Relaxed structures: Pd3As2Se2

Shear strain was applied to Pd3As2Se2 between [010] and [001]. The strain is the decrease of the right angle between them, in hundredths of a radian. Indices refer to the conventional cell of the ordered crystal (C2/m). Only the atoms relaxed in the strained cells.

Pd3As2Se2 (C2/m), +1.8% shear strain between [010] and [001], relaxed in PBEsol (VASP):
{"group": "P-1", "cell": {"a": 6.798, "b": 6.878, "c": 6.97, "alpha": 110.61, "beta": 107.79, "gamma": 108.48}, "sites": [["As", "2i", 0.1562, 0.473, 0.6326], ["As", "2i", 0.249, 0.0318, 0.2769], ["Pd", "1b", 0, 0, 0.5], ["Pd", "1h", 0.5, 0.5, 0.5], ["Pd", "2i", 0.0444, 0.806, 0.8441], ["Pd", "2i", 0.3132, 0.8145, 0.4999], ["Se", "2i", 0.2645, 0.4974, 0.1501], ["Se", "2i", 0.3515, 0.122, 0.8496]]}

Pd3As2Se2 (C2/m), +3.6% shear strain between [010] and [001], relaxed in PBEsol (VASP):
{"group": "P-1", "cell": {"a": 6.759, "b": 6.918, "c": 6.929, "alpha": 110.58, "beta": 107.29, "gamma": 108.48}, "sites": [["As", "2i", 0.1544, 0.4708, 0.6324], ["As", "2i", 0.2508, 0.0339, 0.2767], ["Pd", "1b", 0, 0, 0.5], ["Pd", "1h", 0.5, 0.5, 0.5], ["Pd", "2i", 0.0483, 0.8086, 0.8439], ["Pd", "2i", 0.3124, 0.815, 0.4995], ["Se", "2i", 0.2602, 0.4947, 0.1499], ["Se", "2i", 0.3537, 0.1255, 0.8492]]}

Pd3As2Se2 (C2/m), +5.4% shear strain between [010] and [001], relaxed in PBEsol (VASP):
{"group": "P-1", "cell": {"a": 6.719, "b": 6.887, "c": 6.958, "alpha": 110.56, "beta": 108.48, "gamma": 106.79}, "sites": [["As", "2i", 0.1526, 0.6323, 0.4684], ["As", "2i", 0.2524, 0.2763, 0.0361], ["Pd", "1c", 0, 0.5, 0], ["Pd", "1h", 0.5, 0.5, 0.5], ["Pd", "2i", 0.0527, 0.8434, 0.8109], ["Pd", "2i", 0.3118, 0.4989, 0.8155], ["Se", "2i", 0.2556, 0.1497, 0.4917], ["Se", "2i", 0.3559, 0.8487, 0.1288]]}
